Relaxed structures from a DFT study of interstitial Pt in Si3N4 (P31c)

They can include metastable forms and reference structures, such as a clean host or a free molecule. Learned potentials proposed many of the starting structures, and made any amorphous part.

A periodic cell (N48PtSi36, charge -2), relaxed in r2SCAN:
85
Lattice="3.8763 -6.7139 5.6197 -7.7525 0 5.6197 -3.8763 -6.7139 -5.6197" pbc="T T T"
N -3.907 -6.708 -3.98
N -2.73 -8.835 -2.62
N -6.397 -6.643 -2.613
N -2.629 -4.605 -2.614
N -5.054 -9.311 -1.29
N -1.021 -6.406 -1.287
N -5.569 -4.392 -1.278
N -1.154 -2.642 -1.285
N -1.766 -11.156 -1.216
Si -3.586 -8.41 -1.172
N -3.898 -6.701 -1.176
N -8.739 -6.479 -1.199
Si -5.549 -6.131 -1.2
Si -2.567 -5.593 -1.184
Si -1.37 -10.002 0.014
Si -6.162 -9.613 0.028
Si -7.947 -7.322 0.031
Si -0.228 -7.257 0.014
Si -5.226 -3.261 -0.019
Si -2.303 -2.882 -0.008
N -2.606 -8.791 0.193
N -6.324 -6.741 0.214
N -2.655 -4.572 0.199
N -5.293 -8.987 1.415
N -1.16 -10.804 1.547
N -8.815 -6.994 1.525
N -1.03 -6.968 1.529
N -5.02 -4.075 1.51
N -1.703 -2.311 1.531
Si 0.3 -11.727 1.625
Si -10.343 -7.834 1.621
Si -2.548 -7.816 1.637
Si -5.451 -7.289 1.604
N -3.843 -6.673 1.637
Si -3.54 -4.986 1.635
Si -1.68 -0.565 1.662
N -3.866 -11.118 2.494
N -7.754 -4.48 2.47
N 0.025 -4.455 2.542
Si -4.271 -12.769 2.81
Si -2.314 -10.519 2.811
Si -5.342 -10.143 2.801
Pt -7.631 -9.456 2.782
Si -7.966 -6.17 2.793
Si -0.207 -6.132 2.815
Si -6.182 -3.813 2.767
Si 1.685 -3.809 2.792
Si -9.102 -3.44 2.79
Si -1.322 -3.434 2.813
N -6.142 -11.764 2.923
N -2.616 -8.815 3.031
N -6.309 -6.686 2.983
N 1.417 -6.721 3.022
N -2.613 -4.591 3.02
N -6.56 -2.133 3.001
N -1.025 -6.41 4.339
N -5.567 -4.404 4.271
N -4.998 -9.356 4.368
Si -3.552 -8.415 4.437
N -3.872 -6.711 4.437
Si -5.501 -6.133 4.429
Si -7.44 -1.718 4.436
Si -6.386 -12.402 4.487
Si 2.233 -6.161 4.451
Si -2.552 -5.583 4.456
N 0.005 -8.959 5.269
N -3.88 -2.284 5.306
N -7.769 -8.95 5.419
Si -6.174 -9.601 5.61
Si -0.227 -7.276 5.615
Si -5.254 -3.333 5.602
N -6.566 -11.298 5.804
N -2.624 -8.818 5.828
N -6.329 -6.782 5.785
N 1.415 -6.77 5.826
N -2.645 -4.58 5.83
N -6.506 -2.122 5.819
N -5.3 -4.422 6.94
N -5.552 -9.023 7.147
N -1.012 -7.067 7.134
Si -2.576 -7.799 7.245
Si -5.489 -7.263 7.237
N -3.88 -6.681 7.256
Si -3.573 -4.873 7.318
N -3.887 -6.742 10.098

A periodic cell (N48PtSi36, charge -2), relaxed in r2SCAN:
85
Lattice="3.8763 -6.7139 5.6197 -7.7525 0 5.6197 -3.8763 -6.7139 -5.6197" pbc="T T T"
N -3.936 -6.699 -3.993
N -2.81 -8.786 -2.638
N -6.376 -6.653 -2.612
N -2.664 -4.602 -2.597
N -5.055 -9.308 -1.294
N -8.797 -6.438 -1.291
N -5.605 -4.389 -1.282
N -1.153 -2.662 -1.282
N -1.69 -11.128 -1.229
Si -3.597 -8.388 -1.163
N -3.912 -6.686 -1.16
N -1.04 -6.405 -1.227
Si -5.546 -6.117 -1.184
Si -2.569 -5.588 -1.173
Si -1.364 -9.997 0.048
Si -6.168 -9.586 0
Si -8 -7.264 0.001
Si -0.223 -7.254 0.049
Si -5.223 -3.28 -0.013
Si -2.305 -2.885 -0.013
N -2.609 -8.788 0.194
N -6.353 -6.72 0.207
N -2.672 -4.561 0.203
N -5.327 -8.986 1.403
N -8.936 -6.841 1.408
N -5.021 -4.087 1.522
N -1.704 -2.307 1.52
Si 0.274 -11.726 1.64
N -1.234 -10.855 1.559
Si -10.362 -7.804 1.596
Si -2.543 -7.809 1.641
Si -5.455 -7.271 1.595
N -1.035 -6.938 1.558
N -3.835 -6.674 1.626
Si -3.536 -4.986 1.64
Si -1.672 -0.57 1.641
N -3.981 -11.132 2.538
N -7.756 -4.593 2.536
N 0.097 -4.423 2.535
Si -4.161 -12.822 2.796
Si -2.391 -10.535 2.811
Si -5.448 -10.048 2.823
Si -7.96 -6.397 2.823
Si -0.178 -6.098 2.811
Si -6.201 -3.905 2.797
Si 1.763 -3.699 2.821
Si -9.071 -3.517 2.811
Si -1.275 -3.42 2.796
Pt -7.752 -8.959 2.93
N -6.489 -11.483 2.978
N -2.655 -8.827 3.024
N 1.434 -6.721 3.023
N -6.202 -6.598 2.979
N -2.576 -4.585 3.007
N -6.559 -2.195 3.009
N -1 -6.385 4.338
N -5.533 -4.4 4.327
N -5.03 -9.329 4.395
Si -3.557 -8.416 4.447
Si 2.242 -6.147 4.447
Si -2.527 -5.572 4.436
Si -7.439 -1.746 4.437
Si -6.449 -12.353 4.457
N -3.835 -6.704 4.46
Si -5.465 -6.124 4.456
N -0.002 -8.954 5.285
N -3.878 -2.24 5.299
N -7.757 -8.954 5.609
Si -0.23 -7.268 5.607
Si -5.218 -3.299 5.622
Si -6.174 -9.611 5.669
N -6.596 -11.296 5.814
N -2.615 -8.839 5.824
N -6.307 -6.778 5.813
N 1.405 -6.748 5.824
N -2.646 -4.57 5.826
N -6.511 -2.143 5.828
N -5.12 -4.326 7.027
N -1.033 -7.038 7.14
N -5.494 -9.07 7.179
N -3.866 -6.776 7.245
Si -3.571 -5.075 7.215
Si -2.552 -7.878 7.261
Si -5.494 -7.329 7.259
N -3.89 -6.762 10.08

A periodic cell (N48PtSi36, charge -3, atomic moments summing to 0.6 μB), relaxed in r2SCAN:
85
Lattice="3.8763 -6.7139 5.6197 -7.7525 0 5.6197 -3.8763 -6.7139 -5.6197" pbc="T T T"
N -3.849 -6.696 -3.951
N -3.368 -8.951 -2.694
N -6.305 -6.661 -2.587
N -2.648 -4.553 -2.57
N -8.763 -6.388 -1.328
N -5.573 -4.378 -1.264
N -1.15 -2.609 -1.256
N -1.746 -11.188 -1.192
Si -5.498 -6.109 -1.153
N -5.136 -9.308 -1.147
Si -3.674 -8.396 -1.109
N -3.868 -6.667 -1.116
N -0.964 -6.182 -1.139
Si -2.549 -5.534 -1.137
Si -1.344 -9.973 -0.037
Si -8.003 -7.172 0.032
Si -0.189 -7.191 0.026
Si -5.202 -3.27 0.02
Si -2.305 -2.858 0.019
Si -6.234 -9.572 0.096
N -2.624 -8.797 0.21
N -6.314 -6.711 0.231
N -2.701 -4.525 0.234
N -8.957 -6.575 1.312
N -1.145 -10.776 1.541
N -1.756 -2.293 1.542
Si 0.338 -11.729 1.641
N -5.52 -8.98 1.583
Si -2.526 -7.812 1.642
N -0.987 -7.029 1.575
N -5 -4.06 1.561
Si -5.462 -7.234 1.666
N -3.818 -6.673 1.658
Si -3.502 -4.956 1.7
Si -1.578 -0.58 1.662
Si -10.185 -7.879 1.755
N -3.866 -11.164 2.497
N -7.732 -4.497 2.549
N 0.076 -4.528 2.518
Si -4.069 -12.86 2.795
Si -2.285 -10.515 2.807
Si -5.226 -10.133 2.832
Si -7.97 -6.296 2.812
Si -0.172 -6.164 2.839
Si -6.172 -3.866 2.845
Si -9.062 -3.464 2.839
Si -1.12 -3.305 2.839
Si 1.66 -3.718 2.854
N -6.502 -11.309 3.024
N -2.651 -8.826 3.036
N -6.168 -6.485 3.01
N -2.528 -4.545 3.042
Pt -8.434 -8.674 3.076
N 1.447 -6.771 3.064
N -6.521 -2.153 3.053
N -5.007 -9.318 4.37
N -0.99 -6.394 4.374
N -5.502 -4.345 4.377
Si -6.421 -12.3 4.465
Si -3.531 -8.382 4.467
N -3.806 -6.675 4.494
Si 2.257 -6.17 4.477
Si -5.432 -6.063 4.489
Si -2.495 -5.527 4.455
Si -7.411 -1.714 4.491
N -0.003 -8.938 5.277
N -7.716 -8.908 5.417
N -3.91 -2.182 5.434
Si -0.197 -7.266 5.632
Si -6.147 -9.581 5.659
Si -5.239 -3.264 5.707
N -6.582 -11.24 5.805
N -6.266 -6.762 5.834
N -2.61 -8.83 5.852
N 1.44 -6.763 5.865
N -2.64 -4.563 5.879
N -6.519 -2.126 5.877
N -5.109 -4.346 7.063
N -5.503 -9.038 7.175
N -1 -7.031 7.16
Si -2.527 -7.864 7.294
Si -5.47 -7.302 7.285
N -3.831 -6.753 7.299
Si -3.571 -5.048 7.259
N -3.851 -6.721 10.09

A periodic cell (N48PtSi36, charge -3, atomic moments summing to 0.4 μB), relaxed in r2SCAN:
85
Lattice="3.8763 -6.7139 5.6197 -7.7525 0 5.6197 -3.8763 -6.7139 -5.6197" pbc="T T T"
N -3.882 -6.721 -3.965
N -2.673 -8.87 -2.584
N -2.586 -4.623 -2.628
N -6.308 -6.678 -2.517
N -5.184 -4.265 -1.503
N -8.938 -6.613 -1.368
N -1.714 -11.123 -1.283
N -4.989 -9.407 -1.283
N -1 -6.407 -1.278
N -1.205 -2.58 -1.252
Si -3.586 -8.393 -1.172
N -3.854 -6.712 -1.167
Si -2.566 -5.604 -1.178
Si -5.562 -5.978 -0.916
Si -1.348 -9.982 -0.031
Si -6.193 -9.363 0.01
Si -0.208 -7.27 -0.01
Si -7.912 -7.181 0
Si -5.243 -3.38 0.005
Si -2.329 -2.882 0.037
N -6.123 -7.43 0.108
N -2.614 -8.818 0.205
N -2.624 -4.583 0.222
Pt -7.317 -4.89 0.289
N -1.164 -10.819 1.464
N -1.003 -7.046 1.536
Si 0.302 -11.736 1.643
N -5.512 -9.127 1.643
Si -2.546 -7.842 1.638
N -8.787 -7.091 1.575
Si -3.583 -5.021 1.615
N -1.69 -2.313 1.564
Si -10.326 -7.856 1.655
Si -5.446 -7.402 1.678
N -3.849 -6.731 1.695
N -4.893 -3.893 1.696
Si -1.648 -0.569 1.721
N 0.006 -4.498 2.464
N -3.834 -11.219 2.582
N -7.734 -4.428 2.655
Si -2.243 -10.53 2.795
Si -7.952 -6.16 2.774
Si -0.231 -6.17 2.82
Si 1.558 -3.833 2.811
Si -1.346 -3.464 2.821
Si -4.07 -12.912 2.878
Si -5.191 -10.214 2.878
Si -6.133 -3.776 2.874
Si -9.113 -3.42 2.857
N -6.51 -11.328 3.049
N -2.672 -8.845 3.016
N -6.301 -6.69 3.008
N 1.416 -6.704 3.037
N -2.594 -4.65 3.003
N -6.598 -2.115 3.046
Si -6.457 -12.357 4.44
N -5.032 -9.302 4.366
N -1.015 -6.396 4.367
Si -5.493 -6.139 4.45
N -5.583 -4.416 4.395
Si -3.539 -8.404 4.455
N -3.858 -6.7 4.477
Si 2.214 -6.142 4.481
Si -2.548 -5.543 4.48
Si -7.469 -1.694 4.481
N -7.732 -8.961 5.299
N -3.978 -2.244 5.301
N -0.008 -8.949 5.363
Si -6.157 -9.634 5.634
Si -0.225 -7.281 5.651
Si -5.257 -3.275 5.652
N -6.581 -11.314 5.814
N -2.604 -8.804 5.838
N -6.314 -6.746 5.84
N -2.676 -4.5 5.829
N 1.415 -6.734 5.875
N -6.583 -2.159 5.873
N -5.573 -9.03 7.176
N -1.023 -6.998 7.169
Si -3.533 -4.978 7.242
N -5.04 -4.101 7.179
Si -2.541 -7.824 7.279
Si -5.494 -7.287 7.27
N -3.866 -6.696 7.274
N -3.926 -6.718 10.098

A periodic cell (N96PtSi72, charge +2), relaxed in r2SCAN:
169
Lattice="0 13.4278 0 11.6288 6.7139 0 -3.8763 6.7139 -11.2395" pbc="T T T"
Si -1.358 16.872 -11.233
Si 1.559 17.248 -11.236
Si 7.538 19.589 -11.211
Si 5.45 23.964 -11.227
N -2.662 8.856 -11.032
N 1.25 11.316 -11.029
N -2.453 13.413 -11.016
N 5.305 13.401 -11.024
N 1.197 15.564 -11.022
N -2.631 18.035 -11.021
N 5.12 18.03 -11.014
N 1.419 20.126 -11.02
N 5.084 22.279 -11.015
N 2.718 9.336 -9.718
N -1.685 11.121 -9.726
N 2.853 13.127 -9.714
N -1.165 16.046 -9.707
N 6.594 16.054 -9.712
N 2.182 17.829 -9.708
N -1.029 19.845 -9.699
N 6.722 19.837 -9.696
N 6.07 24.543 -9.704
Si 1.322 12.316 -9.611
Si 6.124 12.85 -9.598
Si -1.626 12.854 -9.598
N 0.001 13.43 -9.595
N 7.755 13.436 -9.59
Si 0.311 15.131 -9.594
Si 8.059 15.138 -9.624
Si -2.564 19.024 -9.6
Si 5.193 19.02 -9.591
Si 2.251 19.557 -9.607
N 3.875 20.143 -9.588
Si 4.188 21.844 -9.593
N 0.005 8.973 -8.731
N 3.88 15.668 -8.736
N 7.75 22.384 -8.739
Si -0.192 7.29 -8.474
Si 1.588 9.63 -8.445
Si -1.348 10.018 -8.449
Si 3.656 13.978 -8.436
Si -2.307 16.318 -8.432
Si 5.451 16.321 -8.437
Si 2.525 16.7 -8.439
Si 7.532 20.696 -8.426
Si 6.398 23.414 -8.429
N -2.635 8.853 -8.227
N 1.22 11.306 -8.22
N -2.457 13.444 -8.215
N 5.3 13.45 -8.215
N 1.247 15.545 -8.211
N -2.653 18.018 -8.206
N 5.088 18.007 -8.206
N 1.423 20.163 -8.212
N 5.118 22.257 -8.207
N -1.002 7.085 -6.854
N 2.207 9.042 -6.911
N 6.595 10.811 -6.897
N -1.163 10.857 -6.922
N 2.854 13.732 -6.901
Si 9.012 14.564 -6.851
N -1.701 15.728 -6.901
N 6.085 15.742 -6.904
N 2.715 17.529 -6.905
N 6.72 20.445 -6.896
Si 2.258 7.313 -6.817
Si 0.333 11.75 -6.802
Si 8.064 11.715 -6.791
N 0.004 13.437 -6.786
N 7.749 13.432 -6.78
Si -1.631 13.997 -6.797
Si 6.106 14.008 -6.793
Si 1.325 14.547 -6.793
Si 4.189 18.439 -6.791
N 3.867 20.141 -6.771
Si 5.194 21.267 -6.784
N 0.012 17.84 -5.981
N 3.892 11.201 -5.933
N 7.744 17.893 -5.941
Si -0.261 6.022 -5.574
Si 2.547 10.174 -5.633
Si 5.458 10.541 -5.615
Si 3.662 12.886 -5.621
Si -1.361 16.827 -5.621
Si 6.382 16.875 -5.63
Si 1.594 17.21 -5.635
Si 9.334 17.344 -5.637
Si 7.524 19.594 -5.621
N 1.343 6.803 -5.379
N 5.087 8.854 -5.402
N 1.252 11.316 -5.411
N 9.018 11.315 -5.415
N 5.307 13.414 -5.4
N 1.227 15.544 -5.394
N 9.137 15.575 -5.382
N 5.112 18.025 -5.4
N 9.178 20.096 -5.411
Pt -0.345 8.408 -5.276
N -1.163 2.609 -4.084
N 2.719 9.331 -4.103
N 6.081 11.117 -4.087
N 2.855 13.122 -4.088
N 6.629 16.044 -4.109
N 2.172 17.85 -4.114
N 9.938 17.844 -4.08
N 6.724 19.829 -4.09
Si 2.25 6.148 -3.957
N -0.993 6.189 -3.98
N 3.87 6.719 -3.981
Si 4.203 8.419 -3.978
Si 1.323 12.314 -3.986
Si 6.127 12.851 -3.977
N 0.004 13.429 -3.975
N 7.777 13.425 -3.985
Si 0.319 15.128 -3.974
Si 5.192 19.02 -3.978
Si 10.002 19.586 -3.971
Si 9.04 12.239 -3.946
Si 8.08 15.118 -3.947
N -0.015 8.929 -3.238
N 7.744 8.939 -3.125
N 3.886 15.675 -3.144
Si -0.228 7.169 -2.759
Si 7.526 7.256 -2.808
Si 1.609 9.621 -2.819
Si 9.315 9.578 -2.799
Si 6.405 9.987 -2.804
Si 3.661 13.986 -2.816
Si 5.461 16.318 -2.82
Si 2.533 16.712 -2.824
Si 10.249 16.735 -2.793
N 1.427 6.739 -2.579
N 5.117 8.832 -2.59
N 1.195 11.284 -2.607
N 8.913 11.253 -2.57
N 5.308 13.46 -2.597
N 9.02 15.531 -2.587
N 1.255 15.552 -2.599
N 5.091 18.005 -2.6
N 9.175 20.167 -2.589
N 2.717 4.106 -1.295
N 6.723 7.015 -1.278
N 2.146 9.032 -1.28
N 9.944 9.024 -1.272
N 6.575 10.806 -1.269
N 2.853 13.739 -1.283
N 6.078 15.744 -1.29
N 10.493 17.495 -1.268
Si 4.195 5.015 -1.173
N 3.877 6.718 -1.169
Si 2.252 7.296 -1.151
Si 10.002 7.294 -1.163
Si 5.197 7.838 -1.165
Si 0.323 11.733 -1.168
N 0.005 13.429 -1.17
N 7.753 13.423 -1.164
N 10.61 13.754 -1.243
Si 6.123 14.01 -1.167
Si 1.322 14.556 -1.177
Si 8.045 11.713 -1.147
Si 9.064 14.545 -1.145
N -0.003 4.483 -0.318
N 3.866 11.191 -0.31
N 7.763 17.905 -0.321
Si 1.572 3.831 -0.018
Si 7.536 6.165 -0.003
Si 10.275 10.161 -0.004
Si 3.654 12.879 -0.007
Si 6.408 16.874 -0.011

A periodic cell (N96PtSi72), relaxed in r2SCAN:
169
Lattice="0 13.4278 0 11.6288 6.7139 0 -3.8763 6.7139 -11.2395" pbc="T T T"
Si -2.269 10.519 -11.233
Si 3.656 12.873 -11.237
Si 6.371 16.845 -11.232
Si 7.53 19.627 -11.233
Si 2.529 23.581 -11.237
Si 5.448 23.965 -11.237
N -2.678 8.843 -11.038
N 1.263 11.321 -11.015
N -2.444 13.398 -11.038
N 5.301 13.386 -11.016
N 1.213 15.561 -11.022
N -2.632 18.023 -11.022
N 5.124 18.036 -11.037
N 1.423 20.122 -11.022
N 5.07 22.284 -11.016
N 2.714 9.331 -9.704
N -1.699 11.11 -9.698
N 2.852 13.124 -9.704
N -1.159 16.043 -9.711
N 6.597 16.056 -9.698
N 2.191 17.826 -9.711
N -1.028 19.836 -9.711
N 6.733 19.826 -9.698
N 6.068 24.535 -9.705
Si 1.323 12.309 -9.594
Si -1.628 12.846 -9.601
Si 6.125 12.84 -9.594
N 0 13.425 -9.596
N 7.753 13.427 -9.596
Si 0.314 15.126 -9.603
Si 8.066 15.127 -9.601
Si -2.559 19.019 -9.603
Si 5.194 19.018 -9.601
Si 2.248 19.561 -9.603
N 3.879 20.139 -9.596
Si 4.185 21.843 -9.594
N -0.002 8.954 -8.744
N 3.882 15.665 -8.744
N 7.753 22.374 -8.744
Si -0.221 7.265 -8.438
Si 1.571 9.606 -8.431
Si -1.352 9.984 -8.423
Si 3.661 13.977 -8.431
Si -2.304 16.314 -8.438
Si 5.449 16.318 -8.422
Si 2.529 16.699 -8.438
Si 7.535 20.689 -8.423
Si 6.401 23.409 -8.431
N -2.631 8.825 -8.216
N 1.206 11.292 -8.213
N -2.451 13.446 -8.216
N 5.303 13.45 -8.213
N 1.249 15.541 -8.22
N -2.667 18.002 -8.22
N 5.086 18.006 -8.216
N 1.422 20.163 -8.22
N 5.124 22.25 -8.213
N -1.029 7.021 -6.908
N 2.189 9.027 -6.902
N -1.159 10.805 -6.895
N 6.593 10.807 -6.902
N 2.85 13.73 -6.902
N -1.689 15.736 -6.907
N 6.064 15.741 -6.895
N 2.721 17.521 -6.907
N 6.728 20.446 -6.895
Si 2.247 7.295 -6.799
Si 0.315 11.723 -6.786
Si 8.064 11.722 -6.799
N 0.004 13.425 -6.79
N 7.752 13.423 -6.79
Si -1.625 14.002 -6.791
Si 6.122 14.005 -6.786
Si 1.321 14.546 -6.799
Si 9.066 14.546 -6.791
Si 4.192 18.443 -6.79
N 3.876 20.143 -6.79
Si 5.195 21.263 -6.787
N 3.877 11.188 -5.942
N 0.001 17.902 -5.945
N 7.753 17.902 -5.934
Si -0.222 6.165 -5.636
Si 2.531 10.15 -5.622
Si 5.449 10.541 -5.622
Si 3.651 12.873 -5.622
Si -1.352 16.864 -5.636
Si 6.4 16.87 -5.619
Si 1.576 17.249 -5.636
Si 9.324 17.246 -5.619
Si 7.537 19.59 -5.62
N 1.422 6.693 -5.417
N 5.091 8.854 -5.408
N 1.249 11.304 -5.408
N 8.998 11.309 -5.416
N 5.292 13.406 -5.408
N 1.211 15.562 -5.416
N 8.951 15.56 -5.407
N 5.127 18.035 -5.407
N 9.182 20.11 -5.408
N -1.05 6.416 -4.111
N 2.724 9.332 -4.09
N 6.061 11.117 -4.09
N 2.846 13.115 -4.09
N -1.153 16.022 -4.109
N 6.582 16.053 -4.088
N 2.205 17.842 -4.11
N 9.94 17.811 -4.088
N 6.738 19.841 -4.089
Si 2.271 6.158 -4.001
N 3.899 6.722 -3.989
Si 4.204 8.424 -3.98
Si 1.321 12.287 -3.979
Si 9.037 12.312 -4
Si 6.107 12.852 -3.979
N -0.002 13.401 -3.99
N 7.734 13.439 -3.989
Si 0.325 15.093 -4
Si 8.053 15.136 -3.98
Si 5.209 19.025 -3.98
Si 9.999 19.544 -3.981
N -0.008 8.92 -3.118
N 7.784 8.958 -3.118
N 3.855 15.688 -3.117
Si -0.212 7.211 -2.792
Si 7.547 7.274 -2.813
Si 1.564 9.578 -2.815
Si 9.367 9.635 -2.791
Si 6.428 9.99 -2.816
Si 3.639 13.997 -2.816
Si 5.432 16.324 -2.812
Si 2.475 16.719 -2.789
Si 10.281 16.681 -2.812
N 1.489 6.816 -2.624
N 5.143 8.828 -2.598
N 1.201 11.272 -2.598
N 8.862 11.306 -2.623
N 5.288 13.465 -2.598
N 1.286 15.439 -2.624
N 8.981 15.546 -2.595
N 5.101 18.017 -2.594
N 9.18 20.143 -2.595
Pt 0.009 4.47 -2.447
N 6.741 7.022 -1.278
N 2.198 9.036 -1.273
N 6.582 10.809 -1.274
N 2.854 13.719 -1.273
N 6.054 15.751 -1.277
N 10.467 17.505 -1.278
N 2.77 4.069 -1.241
Si 4.219 5.016 -1.165
N 3.898 6.716 -1.163
Si 2.278 7.31 -1.168
Si 9.99 7.264 -1.166
Si 5.213 7.84 -1.172
N 9.896 8.993 -1.243
Si 0.31 11.705 -1.172
Si 8.037 11.741 -1.168
N -0.006 13.405 -1.163
N 7.74 13.441 -1.163
N 10.596 13.785 -1.244
Si 6.109 14.018 -1.172
Si 1.319 14.511 -1.168
Si 9.052 14.569 -1.166
N 0 4.474 -0.299
N 3.878 11.188 -0.303
N 7.754 17.902 -0.311
Si 2.527 10.158 0
Si 5.446 10.533 0
Si 3.661 12.873 0

A periodic cell (N96PtSi72, charge -2), relaxed in r2SCAN:
169
Lattice="0 13.4278 0 11.6288 6.7139 0 -3.8763 6.7139 -11.2395" pbc="T T T"
Si -2.298 10.526 -11.223
Si 3.659 12.876 -11.229
Si -1.346 16.87 -11.221
Si 6.406 16.868 -11.233
Si 1.575 17.251 -11.224
Si -0.21 19.59 -11.226
Si 5.447 23.966 -11.227
N -2.671 8.84 -11.013
N 1.26 11.32 -11.031
N -2.447 13.398 -11.033
N 5.299 13.409 -11.01
N 1.208 15.559 -11.017
N -2.631 18.025 -11.012
N 5.127 18.026 -11.017
N 1.433 20.114 -11.016
N 5.095 22.275 -11.032
N 2.718 22.756 -9.759
N -1.689 11.109 -9.697
N 2.846 13.122 -9.703
N -1.158 16.047 -9.694
N 6.593 16.053 -9.699
N 2.191 17.829 -9.7
N -1.028 19.848 -9.72
N 6.729 19.835 -9.72
N 6.061 24.543 -9.701
Si 1.313 12.307 -9.603
Si -1.634 12.844 -9.598
Si 6.121 12.85 -9.582
N -0.005 13.427 -9.601
N 7.752 13.431 -9.582
Si 0.315 15.127 -9.589
Si 8.065 15.134 -9.586
Si -2.549 19.026 -9.582
Si 5.192 19.026 -9.594
Si 2.238 19.572 -9.56
N 3.875 20.143 -9.6
Si 4.188 21.843 -9.601
N 3.881 15.662 -8.777
N 7.755 22.372 -8.757
N 0.017 8.957 -8.702
Si -0.235 7.254 -8.394
Si 1.625 9.612 -8.436
Si -1.337 9.989 -8.411
Si 3.643 13.987 -8.421
Si -2.313 16.313 -8.422
Si 5.436 16.332 -8.429
Si 2.534 16.697 -8.423
Si 7.519 20.691 -8.429
Si 6.41 23.409 -8.429
N -2.639 8.848 -8.206
N 1.195 11.301 -8.228
N -2.461 13.446 -8.216
N 5.282 13.445 -8.203
N 1.254 15.537 -8.221
N -2.703 17.99 -8.221
N 5.088 18.02 -8.209
N 1.407 20.177 -8.203
N 5.153 22.238 -8.241
N 2.535 9.133 -7.068
N -1.207 6.806 -7.021
N 6.583 10.804 -6.901
N -1.176 10.863 -6.905
N 2.846 13.762 -6.881
N -1.725 15.728 -6.891
N 6.044 15.747 -6.898
N 2.758 17.47 -6.91
N 6.711 20.447 -6.898
Si 0.323 11.75 -6.797
Si 8.055 11.726 -6.783
N 7.703 13.424 -6.777
N 0.009 13.453 -6.784
Si -1.631 14.004 -6.791
Si 6.094 14.013 -6.776
Si 9.046 14.511 -6.815
Si 1.316 14.611 -6.751
Si 4.157 18.481 -6.792
N 3.831 20.173 -6.774
Si 5.147 21.263 -6.798
Si 2.087 7.378 -6.67
N -0.093 17.901 -5.95
N 3.893 11.221 -5.903
N 7.753 17.899 -5.928
Si -0.183 6.239 -5.633
Si 2.544 10.134 -5.648
Si 5.446 10.538 -5.615
Si 3.651 12.89 -5.607
Si -1.381 16.864 -5.614
Si 6.389 16.877 -5.626
Si 9.33 17.242 -5.626
Si 1.56 17.483 -5.612
Si 7.526 19.59 -5.627
N 1.639 6.031 -5.52
Pt 0.448 8.48 -5.374
N 5.106 8.85 -5.398
N 1.27 11.342 -5.418
N 8.927 11.267 -5.38
N 5.288 13.431 -5.377
N 8.951 15.549 -5.425
N 1.197 15.647 -5.403
N 5.122 18.043 -5.409
N 9.173 20.115 -5.404
N -1.171 2.61 -4.074
N -1.046 6.321 -4.053
N 6.072 11.11 -4.079
N 2.848 13.13 -4.072
N 6.596 16.046 -4.096
N 9.936 17.829 -4.083
N 6.74 19.826 -4.08
Si 4.217 8.422 -3.968
N 2.825 9.444 -4.022
Si 1.319 12.317 -3.98
Si 9.054 12.27 -3.976
Si 6.123 12.843 -3.972
N 0.004 13.442 -3.978
N 7.751 13.42 -3.967
Si 8.07 15.119 -3.991
Si 0.332 15.16 -3.999
N 2.235 17.737 -3.978
Si 5.202 19.019 -3.98
Si 10.006 19.572 -3.982
Si 2.302 6.027 -3.94
N 3.9 6.718 -3.94
N 7.757 8.942 -3.107
N 3.902 15.625 -3.08
N 0.002 8.996 -3.012
Si -0.201 7.257 -2.873
Si 7.535 7.257 -2.804
Si 1.615 9.631 -2.792
Si 9.326 9.594 -2.8
Si 6.413 9.987 -2.8
Si 3.669 13.948 -2.789
Si 5.459 16.309 -2.813
Si 2.544 16.631 -2.756
Si 10.258 16.726 -2.783
N 1.448 6.746 -2.617
N 5.151 8.816 -2.579
N 1.209 11.311 -2.584
N 8.936 11.271 -2.577
N 5.309 13.418 -2.571
N 1.246 15.504 -2.571
N 8.997 15.545 -2.601
N 5.096 17.996 -2.592
N 9.181 20.16 -2.587
N 6.732 7.011 -1.268
N 2.207 9.031 -1.26
N 9.941 9.022 -1.265
N 6.592 10.804 -1.263
N 2.85 13.715 -1.265
N 10.622 13.731 -1.3
N 6.087 15.735 -1.292
N 10.454 17.552 -1.262
N 2.742 4.054 -1.238
Si 4.195 5.001 -1.169
N 3.881 6.704 -1.159
Si 2.253 7.294 -1.178
Si 9.999 7.289 -1.159
Si 5.2 7.83 -1.16
Si 0.314 11.726 -1.156
Si 8.065 11.721 -1.156
N 7.767 13.425 -1.163
Si 6.136 13.998 -1.157
Si 1.317 14.529 -1.152
Si 9.091 14.543 -1.177
N -0.004 13.42 -1.147
N 0.008 4.47 -0.31
N 3.88 11.187 -0.301
N 7.759 17.908 -0.319
Si 11.411 12.879 -0.016
Si 6.409 16.869 -0.022
